Relaxed structures: NbRu3

In NbRu3, every Ru atom was replaced by Co, Rh or Ir. Each began in the structure of NbRu3, and the atoms and the lattice relaxed within its symmetry.

NbCo3 (Pm-3m), held on the lattice of NbRu3, spin-polarized, relaxed in PBEsol (VASP):
{"group": "Pm-3m", "cell": {"a": 3.851}, "sites": [["Co", "3c", 0, 0.5, 0.5], ["Nb", "1a", 0, 0, 0]]}
